Computed properties of CoCu2In2 (P3m1)

CoCu2In2 was modelled from CoAu2In2 (P3m1; itself made from Au3In2 by substitution) by replacing Au by Cu.

We optimised the atoms and lattice with plane-wave PBEsol in our DFT code, keeping the symmetry. For comparison we relaxed it with the machine-learned potential PET-OMat-S, r2SCAN (our DFT code) and optPBE-vdW (VASP).

Computing times, on virtual CPUs of a shared AMD EPYC server
Method | k-points | One run
PBEsol (our DFT code) | 10×10×7 | 76 s on 1 CPU
optPBE-vdW (VASP) | 10×10×7 | not given
r2SCAN (our DFT code) | 10×10×7 | 78 s on 1 CPU
PET-OMat-S | n/a | under 1 s on 1 CPU
PBEsol+DMFT (w2dynamics) | 12×12×8 | not given
One run is the wall time to compute the 5-atom cell from scratch, at fixed geometry with those k-points, plus any analysis of its bands, orbitals and charges, which differs between methods. DMFT's k-points and times are for primitive cells, which can have fewer atoms, and one run covers its bands and all the iterations of its loop.

optPBE-vdW is a nonlocal van der Waals functional whose exchange was fitted to molecular dimers. The density of states is a broadened average over interpolated bands, and can be 20% or more from the value at the Fermi level itself. Bulk CoCu2In2 was computed with parallel spins. At its relaxed geometry under PBEsol, one antiparallel start ends about 20 meV per magnetic atom higher, and no other order was tried.

The crystal is trigonal (P3m1). Its primitive cell in extended XYZ format, in Å:
5
Lattice="4.1375 0 0 -2.0687 3.5831 0 0 0 5.3533" pbc="T T T"
Co 0 2.389 0.707
In 2.069 1.194 1.816
In 0 2.389 3.487
Cu 2.069 1.194 4.634
Cu 0 0 0.063

Property | PBEsol | PET-OMat-S | r2SCAN | optPBE-vdW
Formation energy (eV/atom) | 0.104 | 0.100 | n/a | 0.125
Spin moment per atom (μB) | 0.13 | n/a | 0.29 | 0.14
Volume per atom (Å³) | 15.87 | 16.62 | n/a | 17.01
Bulk modulus (GPa) | n/a | 94 | n/a | n/a
Density of states at E_F (states/eV per atom) | 0.73 | n/a | 0.39 | 0.78
Highest phonon at Γ (cm⁻¹) | 224 | 209 | n/a | n/a

It has no band gap in PBEsol. Dynamical mean-field theory (PBEsol+DMFT in w2dynamics; U = 7.3 eV and J = 0.88 eV on Co d) describes the paramagnet at 600 K. Such results depend on U and J. The paramagnet is a Fermi liquid. It has a mass enhancement of 1.5 and no large unscreened d moment.

At 0 K, PBEsol finds no imaginary vibration at the zone centre, though r2SCAN finds it unstable, with imaginary vibration at the zone centre (down to 49i cm⁻¹). In PBEsol it is unstable against its elements.